Relaxed structures: Pb3Se2Te

Films of Pb3Se2Te with (010) faces were cut to different thicknesses. Each has the bulk's composition, and bare surfaces. Indices refer to the conventional cell of the ordered crystal (C2/m). On the cubic axes of the simpler crystal in which Se and Te aren't told apart, (010) is of the type {110}. The in-plane lattice was held at the bulk's, and all atoms relaxed.

Pb3Se2Te (C2/m), relaxed in PBE (Quantum ESPRESSO):
{"group": "C2/m", "cell": {"a": 7.752, "b": 13.437, "c": 7.754, "beta": 109.53}, "sites": [["Pb", "4i", 0.236, 0.5, 0.2416], ["Pb", "8j", 0.2489, 0.3382, 0.7614], ["Se", "2a", 0, 0, 0], ["Se", "2d", 0, 0.5, 0.5], ["Se", "4g", 0, 0.3287, 0], ["Te", "4h", 0, 0.1657, 0.5]]}

The (010) surface of Pb3Se2Te (C2/m), 6.7 Å film, relaxed in PBE (Quantum ESPRESSO):
12
Lattice="7.7538 -0.0007 0 -2.591 7.3066 0 0 0 17.6055" pbc="T T F"
Te 2.581 3.653 6.47
Se 0 0 6.742
Pb 5.273 1.752 6.763
Pb -0.11 5.554 6.763
Se 3.877 0 8.803
Pb 1.295 1.832 8.803
Se -1.296 3.653 8.803
Pb 3.868 5.474 8.803
Pb 5.273 1.752 10.842
Pb -0.11 5.554 10.842
Se 0 0 10.863
Te 2.581 3.653 11.136

The (010) surface of Pb3Se2Te (C2/m), 13.4 Å film, relaxed in PBE (Quantum ESPRESSO):
24
Lattice="7.7538 -0.0007 0 -2.591 7.3066 0 0 0 24.329" pbc="T T F"
Te 2.581 3.653 6.328
Se 0 0 6.561
Pb 5.238 1.763 6.741
Pb -0.076 5.543 6.741
Pb 1.284 1.803 8.445
Pb 3.879 5.503 8.445
Se 3.877 0 8.603
Se -1.296 3.653 8.581
Te 2.581 3.653 11.057
Se 0 0 11.157
Pb 5.276 1.842 11.187
Pb -0.113 5.464 11.187
Pb 1.182 1.811 13.142
Pb 3.98 5.495 13.142
Se -1.296 3.653 13.172
Te 3.877 0 13.272
Se 0 0 15.748
Se 2.581 3.653 15.726
Pb 5.175 1.849 15.884
Pb -0.012 5.457 15.884
Pb 1.22 1.889 17.588
Pb 3.943 5.417 17.588
Se -1.296 3.653 17.768
Te 3.877 0 18.001

The (010) surface of Pb3Se2Te (C2/m), 20.2 Å film, relaxed in PBE (Quantum ESPRESSO):
36
Lattice="7.7538 -0.0007 0 -2.591 7.3066 0 0 0 31.0525" pbc="T T F"
Te 2.581 3.653 6.393
Se 0 0 6.628
Pb 5.239 1.753 6.786
Pb -0.076 5.553 6.786
Pb 1.286 1.805 8.552
Se -1.296 3.653 8.646
Pb 3.877 5.501 8.552
Se 3.877 0 8.69
Se 0 0 11.137
Pb 5.293 1.83 11.091
Te 2.581 3.653 11.062
Pb -0.13 5.476 11.091
Se -1.296 3.653 13.201
Te 3.877 0 13.285
Pb 1.202 1.813 13.291
Pb 3.961 5.493 13.291
Se 0 0 15.526
Pb 5.169 1.94 15.526
Se 2.581 3.653 15.526
Pb -0.007 5.366 15.526
Te 3.877 0 17.767
Pb 1.202 1.813 17.762
Pb 3.961 5.493 17.762
Se -1.296 3.653 17.851
Se 0 0 19.916
Pb 5.293 1.83 19.961
Te 2.581 3.653 19.99
Pb -0.13 5.476 19.961
Se 3.877 0 22.362
Se -1.296 3.653 22.406
Pb 1.286 1.805 22.5
Pb 3.877 5.501 22.5
Pb 5.239 1.753 24.267
Pb -0.076 5.553 24.267
Se 0 0 24.425
Te 2.581 3.653 24.659
